Relaxed structures: Hf2S3Se

Sheets with different numbers of (100) layers were taken from layered Hf2S3Se, stacked as in the bulk. Indices refer to the conventional cell of the ordered crystal (Cm). On the hexagonal axes of the simpler crystal in which S and Se aren't told apart, (100) is of the type {0001}. Each sheet stands free in vacuum, and its atoms and in-plane lattice relaxed.

Hf2S3Se (Cm), relaxed in r2SCAN+D3(BJ) (our DFT code):
{"group": "Cm", "cell": {"a": 13.545, "b": 3.661, "c": 6.334, "beta": 117.87}, "sites": [["Hf", "2a", 0.0027, 0, 0.0048], ["Hf", "2a", 0.0034, 0.5, 0.5012], ["S", "2a", 0.1205, 0.5, 0.9525], ["S", "2a", 0.1213, 0, 0.4561], ["S", "2a", 0.3837, 0, 0.0499], ["Se", "2a", 0.3685, 0.5, 0.5355]]}

Hf2S3Se (Cm), relaxed in rVV10 (VASP):
{"group": "Cm", "cell": {"a": 13.535, "b": 3.7, "c": 6.399, "beta": 118.21}, "sites": [["Hf", "2a", 0.496, 0, 0.4937], ["Hf", "2a", 0.4973, 0.5, 0.9995], ["S", "2a", 0.1181, 0.5, 0.2843], ["S", "2a", 0.3766, 0.5, 0.2116], ["S", "2a", 0.3774, 0, 0.7095], ["Se", "2a", 0.1346, 0, 0.8014]]}

Hf2S3Se (Cm), relaxed in PBEsol+D3(BJ) (our DFT code):
{"group": "Cm", "cell": {"a": 12.923, "b": 3.577, "c": 6.184, "beta": 118.57}, "sites": [["Hf", "2a", 0.4961, 0, 0.4982], ["Hf", "2a", 0.4976, 0.5, 0.9956], ["S", "2a", 0.1255, 0.5, 0.9591], ["S", "2a", 0.3698, 0.5, 0.5352], ["S", "2a", 0.3704, 0, 0.038], ["Se", "2a", 0.1406, 0, 0.4739]]}

Hf2S3Se (Cm), relaxed in r2SCAN+D3(BJ)+SOC (our DFT code):
{"group": "Cm", "cell": {"a": 13.543, "b": 3.658, "c": 6.33, "beta": 117.85}, "sites": [["Hf", "2a", 0.0027, 0, 0.0048], ["Hf", "2a", 0.0034, 0.5, 0.5012], ["S", "2a", 0.1206, 0.5, 0.9525], ["S", "2a", 0.1213, 0, 0.4561], ["S", "2a", 0.3837, 0, 0.0499], ["Se", "2a", 0.3685, 0.5, 0.5354]]}

A sheet of Hf2S3Se (Cm), 1 layer, relaxed in r2SCAN+D3(BJ) (our DFT code):
6
Lattice="6.3459 0 0 0 3.6679 0 0 0 16.0767" pbc="T T F"
S 2.124 0 6.52
S 5.281 1.834 6.53
Hf 0.012 0 7.94
Hf 3.16 1.834 7.932
S 1.055 1.834 9.36
Se 4.232 0 9.553

A sheet of Hf2S3Se (Cm), 1 layer, relaxed in rVV10 (VASP):
6
Lattice="6.403 0 0 0 3.7017 0 0 0 16.0767" pbc="T T F"
S 2.144 0 6.502
S 5.328 1.851 6.513
Hf 0.013 0 7.939
Hf 3.188 1.851 7.925
S 1.064 1.851 9.372
Se 4.271 0 9.585

A sheet of Hf2S3Se (Cm), 1 layer, relaxed in PBEsol+D3(BJ) (our DFT code):
6
Lattice="6.2219 0 0 0 3.5996 0 0 0 16.0767" pbc="T T F"
S 2.083 0 6.501
S 5.178 1.8 6.508
Hf 0.012 0 7.94
Hf 3.099 1.8 7.93
S 1.033 1.8 9.381
Se 4.15 0 9.575

A sheet of Hf2S3Se (Cm), 1 layer, relaxed in r2SCAN+D3(BJ)+SOC (our DFT code):
6
Lattice="6.3417 0 0 0 3.6656 0 0 0 16.0767" pbc="T T F"
S 2.123 0 6.52
S 5.277 1.833 6.53
Hf 0.013 0 7.94
Hf 3.158 1.833 7.932
S 1.054 1.833 9.359
Se 4.23 0 9.553

A sheet of Hf2S3Se (Cm), 2 layers, relaxed in r2SCAN+D3(BJ) (our DFT code):
12
Lattice="6.3399 0 0 0 3.6643 0 0 0 22.0428" pbc="T T F"
S 2.121 0 6.497
S 5.28 1.832 6.511
Hf 0.015 0 7.923
Hf 3.157 1.832 7.909
S 1.057 1.832 9.346
Se 4.227 0 9.525
S 2.102 0 12.514
S 5.296 1.832 12.51
Hf 6.327 0 13.922
Hf 3.182 1.832 13.924
S 4.221 0 15.345
Se 1.061 1.832 15.543

A sheet of Hf2S3Se (Cm), 2 layers, relaxed in rVV10 (VASP):
12
Lattice="6.4007 0 0 0 3.7002 0 0 0 22.0428" pbc="T T F"
S 2.14 0 6.486
S 5.33 1.85 6.503
Hf 0.016 0 7.931
Hf 3.186 1.85 7.908
S 1.068 1.85 9.37
Se 4.267 0 9.564
S 2.122 0 12.486
S 5.348 1.85 12.482
Hf 6.388 0 13.908
Hf 3.212 1.85 13.914
S 4.262 0 15.349
Se 1.072 1.85 15.567

A sheet of Hf2S3Se (Cm), 2 layers, relaxed in PBEsol+D3(BJ) (our DFT code):
12
Lattice="6.2032 0 0 0 3.5884 0 0 0 22.0428" pbc="T T F"
S 2.074 0 6.627
S 5.17 1.794 6.642
Hf 0.016 0 8.08
Hf 3.09 1.794 8.059
S 1.036 1.794 9.529
Se 4.135 0 9.699
S 2.056 0 12.334
S 5.181 1.794 12.333
Hf 6.191 0 13.766
Hf 3.111 1.794 13.771
S 4.128 0 15.215
Se 1.037 1.794 15.413

A sheet of Hf2S3Se (Cm), 2 layers, relaxed in r2SCAN+D3(BJ)+SOC (our DFT code):
12
Lattice="6.3358 0 0 0 3.662 0 0 0 22.0428" pbc="T T F"
S 2.12 0 6.496
S 5.276 1.831 6.51
Hf 0.016 0 7.923
Hf 3.156 1.831 7.908
S 1.057 1.831 9.345
Se 4.225 0 9.525
S 2.1 0 12.515
S 5.292 1.831 12.511
Hf 6.323 0 13.923
Hf 3.179 1.831 13.925
S 4.218 0 15.346
Se 1.059 1.831 15.544

A sheet of Hf2S3Se (Cm), 3 layers, relaxed in r2SCAN+D3(BJ) (our DFT code):
18
Lattice="6.3379 0 0 0 3.6632 0 0 0 28.009" pbc="T T F"
S 2.12 0 6.485
S 5.278 1.832 6.499
Hf 0.015 0 7.912
Hf 3.156 1.832 7.897
S 1.057 1.832 9.335
Se 4.226 0 9.514
S 2.106 0 12.496
S 5.292 1.832 12.488
Hf 6.326 0 13.899
Hf 3.184 1.832 13.907
S 4.224 0 15.331
Se 1.059 1.832 15.513
S 2.126 0 18.488
S 5.271 1.832 18.492
Hf 0.013 0 19.902
Hf 3.157 1.832 19.9
S 1.052 1.832 21.323
Se 4.23 0 21.521

A sheet of Hf2S3Se (Cm), 3 layers, relaxed in rVV10 (VASP):
18
Lattice="6.4007 0 0 0 3.7001 0 0 0 28.009" pbc="T T F"
S 2.14 0 6.492
S 5.33 1.85 6.509
Hf 0.015 0 7.938
Hf 3.186 1.85 7.914
S 1.068 1.85 9.377
Se 4.266 0 9.57
S 2.126 0 12.477
S 5.345 1.85 12.467
Hf 6.388 0 13.891
Hf 3.215 1.85 13.907
S 4.266 0 15.347
Se 1.069 1.85 15.544
S 2.149 0 18.442
S 5.323 1.85 18.446
Hf 0.013 0 19.874
Hf 3.189 1.85 19.868
S 1.063 1.85 21.309
Se 4.274 0 21.527

A sheet of Hf2S3Se (Cm), 3 layers, relaxed in PBEsol+D3(BJ) (our DFT code):
18
Lattice="6.1966 0 0 0 3.5844 0 0 0 28.009" pbc="T T F"
S 2.069 0 6.769
S 5.162 1.792 6.784
Hf 0.014 0 8.224
Hf 3.084 1.792 8.202
S 1.033 1.792 9.675
Se 4.128 0 9.843
S 2.061 0 12.472
S 5.174 1.792 12.463
Hf 6.185 0 13.894
Hf 3.113 1.792 13.91
S 4.13 0 15.359
Se 1.035 1.792 15.532
S 2.081 0 18.155
S 5.155 1.792 18.155
Hf 0.012 0 19.594
Hf 3.089 1.792 19.589
S 1.028 1.792 21.04
Se 4.138 0 21.238

A sheet of Hf2S3Se (Cm), 3 layers, relaxed in r2SCAN+D3(BJ)+SOC (our DFT code):
18
Lattice="6.3337 0 0 0 3.6607 0 0 0 28.009" pbc="T T F"
S 2.119 0 6.482
S 5.275 1.83 6.497
Hf 0.016 0 7.909
Hf 3.155 1.83 7.894
S 1.057 1.83 9.333
Se 4.223 0 9.512
S 2.104 0 12.496
S 5.289 1.83 12.487
Hf 6.321 0 13.899
Hf 3.182 1.83 13.907
S 4.221 0 15.331
Se 1.059 1.83 15.513
S 2.124 0 18.49
S 5.267 1.83 18.494
Hf 0.012 0 19.904
Hf 3.155 1.83 19.903
S 1.051 1.83 21.326
Se 4.227 0 21.524
